Relaxed structures: HfNbCN

One point defect at a time was put into HfNbCN: N vacancy; Hf vacancy. The perfect cell has 32 atoms. Its lattice was held, and the atoms relaxed.

HfNbCN (P-6m2), relaxed in PBEsol (VASP):
{"group": "P-6m2", "cell": {"a": 3.101, "c": 10.765}, "sites": [["C", "2g", 0, 0, 0.1218], ["Hf", "2i", "2/3", "1/3", 0.2436], ["N", "2g", 0, 0, 0.38], ["Nb", "1c", "1/3", "2/3", 0], ["Nb", "1d", "1/3", "2/3", 0.5]]}

A neutral N vacancy in HfNbCN (P-6m2), 32-atom cell, relaxed in PBEsol (VASP):
{"group": "P3m1", "cell": {"a": 6.202, "c": 10.765}, "sites": [["C", "1a", 0, 0, 0.1222], ["C", "1a", 0, 0, 0.8714], ["C", "3d", 0.0003, 0.5002, 0.122], ["C", "3d", 0.5005, 0.0009, 0.8774], ["Hf", "1b", "1/3", "2/3", 0.2437], ["Hf", "1b", "1/3", "2/3", 0.7537], ["Hf", "3d", 0.3327, 0.1663, 0.2457], ["Hf", "3d", 0.3381, 0.169, 0.7556], ["N", "1a", 0, 0, 0.3868], ["N", "3d", 0.0017, 0.5008, 0.6192], ["N", "3d", 0.5011, 0.0021, 0.3797], ["Nb", "1c", "2/3", "1/3", 0.0014], ["Nb", "1c", "2/3", "1/3", 0.5012], ["Nb", "3d", 0.1663, 0.3325, 0.9989], ["Nb", "3d", 0.1696, 0.3393, 0.5013]]}

A neutral Hf vacancy in HfNbCN (P-6m2), 32-atom cell, relaxed in PBEsol (VASP):
{"group": "P3m1", "cell": {"a": 6.202, "c": 10.765}, "sites": [["C", "1c", "2/3", "1/3", 0.1252], ["C", "1c", "2/3", "1/3", 0.8795], ["C", "3d", 0.1661, 0.3323, 0.8764], ["C", "3d", 0.1694, 0.3387, 0.1187], ["Hf", "1a", 0, 0, 0.7553], ["Hf", "3d", 0.0047, 0.5023, 0.2467], ["Hf", "3d", 0.5006, 0.0012, 0.7555], ["N", "1c", "2/3", "1/3", 0.3797], ["N", "1c", "2/3", "1/3", 0.6187], ["N", "3d", 0.1652, 0.3305, 0.6192], ["N", "3d", 0.1729, 0.3458, 0.3817], ["Nb", "1b", "1/3", "2/3", 0.5021], ["Nb", "1b", "1/3", "2/3", 0.999], ["Nb", "3d", 0.3289, 0.1644, 0.0041], ["Nb", "3d", 0.3298, 0.1649, 0.4967]]}
